Relaxed structures: GaAlSb2

In GaAlSb2, a fraction x of the Sb atoms was replaced by As. Every composition used one cell of 16 atoms with 8 of these sites, and the atoms and the lattice relaxed.

GaAlSbAs (Pm), relaxed in PBEsol (VASP):
{"group": "Pm", "cell": {"a": 7.241, "b": 4.177, "c": 7.241, "beta": 109.58}, "sites": [["Al", "1a", 0.0098, 0, 0.9891], ["Al", "1b", 0.4906, 0.5, 0.0121], ["As", "1a", 0.3752, 0, 0.1265], ["As", "1a", 0.8745, 0, 0.6229], ["Ga", "1a", 0.5082, 0, 0.4928], ["Ga", "1b", 0.9915, 0.5, 0.5067], ["Sb", "1b", 0.3752, 0.5, 0.6261], ["Sb", "1b", 0.875, 0.5, 0.1238]]}

Ga2Al2SbAs3 (R3m), relaxed in PBEsol (VASP):
{"group": "R3m", "cell": {"a": 8.192, "c": 20.064}, "sites": [["Al", "3a", 0, 0, 0.0056], ["Al", "9b", 0.1731, 0.3463, 0.3318], ["As", "9b", 0.0002, 0.5001, 0.3752], ["As", "9b", 0.1667, 0.3333, 0.2081], ["Ga", "3a", 0, 0, 0.5033], ["Ga", "9b", 0.1718, 0.3437, 0.832], ["Sb", "3a", 0, 0, 0.3744], ["Sb", "3a", 0, 0, 0.8756]]}
